Crystal record: Ti2Pt8Zn3InGa2 (I4/mmm)

Ti2Pt8Zn3InGa2 was modelled from TiRh4Zn2Ga (P4/mmm) by replacing 25% of the Zn by In in an ordered pattern, then replacing Rh by Pt.

The geometry is from r2SCAN (VASP, 450 eV cutoff) under symmetry constraints. Single-point runs followed with LDA (GPAW). Values from PBEsol (VASP) and the machine-learned potential PET-OMat-S follow a separate relaxation.

Computing times, on virtual CPUs of a shared Intel Xeon server
Method | k-points | One run
r2SCAN (VASP) | 6×6×6 | not given
PBEsol (VASP) | 6×6×6 | not given
LDA (GPAW) | 6×6×6 | 7 min on 8 CPUs
r2SCAN+rVV10 (VASP) | 6×6×6 | not given
mBEEF (VASP) | 6×6×6 | not given
PET-OMat-S | n/a | under 1 s on 1 CPU
One run is the wall time to compute the 16-atom cell from scratch, at fixed geometry with those k-points, plus any analysis of its bands, orbitals and charges, which differs between methods.

The cell's proportions changed by 32% as it relaxed. Optical values are for the mean permittivity over polarisations, from direct transitions, broadened by 0.1 eV or more, and lack excitons, local fields and phonons. They have a k-mesh of their own (8×8×8), which can leave them a few per cent off. Free electrons have Gaussian fillings of 0.2 eV here, and an assumed damping of 0.1 eV. In tests on known metals, the reflectance of orange or red light was typically 5 points off, but up to 30 in coloured ones such as copper and gold. In tests on known crystals, the index and extinction at 193 nm were typically 0.1 off, and at times 0.6. The density of states is a broadened average over interpolated bands, and can be 20% or more from the value at the Fermi level itself.

Tetragonal, I4/mmm (No. 139), with a = 5.657 Å, c = 15.090 Å
Ti 4e (0, 0, 0.2482)
In 2a (0, 0, 0)
Zn 2b (0, 0, 1/2), 4d (0, 1/2, 1/4)
Ga 4c (0, 1/2, 0)
Pt 16m (0.253, 0.253, 0.1284)

At 0 K, PET-OMat-S finds no imaginary vibration in a supercell of 64 atoms.

Formation energy (eV/atom): r2SCAN gives −0.694, PBEsol gives −0.644, PET-OMat-S gives −0.620
Volume per atom (Å³): r2SCAN gives 15.09, PBEsol gives 14.84, PET-OMat-S gives 15.48
Reflectance at 589 nm (%): r2SCAN gives 54.0, PBEsol gives 56.2
Refractive index at 589 nm: r2SCAN gives 4.23, PBEsol gives 4.23
Extinction coefficient at 193 nm: r2SCAN gives 2.07, PBEsol gives 2.04
Bulk modulus (GPa): PET-OMat-S gives 169
Density of states within 0.4 eV of E_F (states/eV per atom): r2SCAN gives 0.34, PBEsol gives 0.39, LDA gives 0.43

It has no band gap in r2SCAN, and the states at the Fermi level are mainly Pt d and Ti d.